MoW2VSe5Te3 (Pm)

MoW2VSe5Te3 was derived from Mo3VSe5Te3 (Pm; itself made from MoSe2 by substitution) by replacing 66.7% of the Mo by W in an ordered pattern.

We optimised the atoms and lattice with plane-wave r2SCAN+D3(BJ) in VASP, keeping the symmetry. For comparison we relaxed it with rev-vdW-DF2 (VASP).

Computing times, on virtual CPUs of a shared Intel Xeon server
Method | k-points | One run
r2SCAN+D3(BJ) (VASP) | 5×9×2 | not given
r2SCAN+D3(BJ) (GPAW) | 5×9×2 | 3.8 min on 8 CPUs
rev-vdW-DF2 (VASP) | 5×9×2 | not given
r2SCAN-L (VASP) | 5×9×2 | not given
PBEsol+DMFT (w2dynamics) | 10×6×4 | not given
One run is the wall time to compute the 12-atom cell from scratch, at fixed geometry with those k-points, plus any analysis of its bands, orbitals and charges, which differs between methods. DMFT's k-points and times are for primitive cells, which can have fewer atoms, and one run covers its bands and all the iterations of its loop.

The density of states is a broadened average over interpolated bands, and can be 20% or more from the value at the Fermi level itself.

The crystal is monoclinic, Pm (No. 6), with a = 5.872 Å, b = 3.392 Å, c = 13.471 Å, β = 90.3°. Its sites are V 1b (0.667, 1/2, 0.7415); Se 1b (0.351, 1/2, 0.8624), 1b (0.349, 1/2, 0.6200), 1a (0.152, 0, 0.1356), 1b (0.656, 1/2, 0.3739), 1a (0.840, 0, 0.6303); W 1a (0.192, 0, 0.7408), 1a (0.822, 0, 0.2549); Mo 1b (0.320, 1/2, 0.2553); Te 1a (0.156, 0, 0.3945), 1a (0.846, 0, 0.8749), 1b (0.651, 1/2, 0.1159).

Property | Method and value
Formation energy (eV/atom) | r2SCAN+D3(BJ) gives −0.486, rev-vdW-DF2 gives −0.431
Volume per atom (Å³) | r2SCAN+D3(BJ) gives 22.36, rev-vdW-DF2 gives 22.39
Density of states within 0.4 eV of E_F (states/eV per atom) | r2SCAN+D3(BJ) gives 0.39, rev-vdW-DF2 gives 0.46

It has no band gap in r2SCAN+D3(BJ), and the states at the Fermi level are mainly V d and W d. Dynamical mean-field theory (PBEsol+DMFT in w2dynamics; U = 3.2 eV and J = 0.53 eV on Mo d; U = 4.9 eV and J = 0.64 eV on V d; a static U of 3 eV on Se p and 2 eV on Te p) describes the paramagnet at 600 K. Such results depend on U and J, and some true Mott insulators stay metals. The paramagnet is a Fermi liquid. It has a mass enhancement of 1.2 and no large unscreened d moment.